Relaxed structures: KInS2

One point defect at a time was put into KInS2: In-on-K antisite; O interstitial. The perfect cell has 28 atoms. Its lattice was held, and the atoms relaxed.

A neutral In-on-K antisite in KInS2 (R-3m), 28-atom cell, relaxed in r2SCAN (VASP):
{"group": "R-3", "cell": {"a": 10.32, "c": 21.859}, "sites": [["In", "3a", 0, 0, 0], ["In", "3b", 0, 0, 0.5], ["In", "18f", 0.0481, 0.8097, 0.1671], ["K", "18f", 0.0503, 0.8088, 0.6666], ["S", "6c", 0, 0, 0.2325], ["S", "18f", 0.0474, 0.8105, 0.8986], ["S", "18f", 0.0481, 0.8099, 0.4347]]}

A neutral O interstitial in KInS2 (R-3m), 28-atom cell, relaxed in r2SCAN (VASP):
{"group": "R3", "cell": {"a": 10.32, "c": 21.859}, "sites": [["In", "3a", 0, 0, 0.7866], ["In", "9b", 0.0446, 0.8086, 0.4536], ["In", "9b", 0.1346, 0.4181, 0.7904], ["K", "3a", 0, 0, 0.2871], ["K", "9b", 0.0509, 0.8036, 0.9518], ["K", "9b", 0.1407, 0.4301, 0.2877], ["O", "3a", 0, 0, 0.9946], ["S", "3a", 0, 0, 0.0667], ["S", "3a", 0, 0, 0.5192], ["S", "9b", 0.0473, 0.8087, 0.7221], ["S", "9b", 0.0509, 0.8108, 0.1868], ["S", "9b", 0.1423, 0.4292, 0.055], ["S", "9b", 0.1465, 0.4285, 0.5193]]}

A neutral O interstitial in KInS2 (R-3m), 28-atom cell, relaxed in PBE (VASP):
{"group": "R3", "cell": {"a": 10.428, "c": 22.007}, "sites": [["In", "3a", 0, 0, 0.6433], ["In", "9b", 0.0444, 0.8086, 0.3106], ["In", "9b", 0.134, 0.4175, 0.6477], ["K", "3a", 0, 0, 0.1441], ["K", "9b", 0.0508, 0.8041, 0.8087], ["K", "9b", 0.1408, 0.43, 0.1448], ["O", "3a", 0, 0, 0.8525], ["S", "3a", 0, 0, 0.3763], ["S", "3a", 0, 0, 0.9246], ["S", "9b", 0.0472, 0.8087, 0.5793], ["S", "9b", 0.0509, 0.8104, 0.0439], ["S", "9b", 0.1424, 0.4294, 0.9122], ["S", "9b", 0.1466, 0.4284, 0.3762]]}
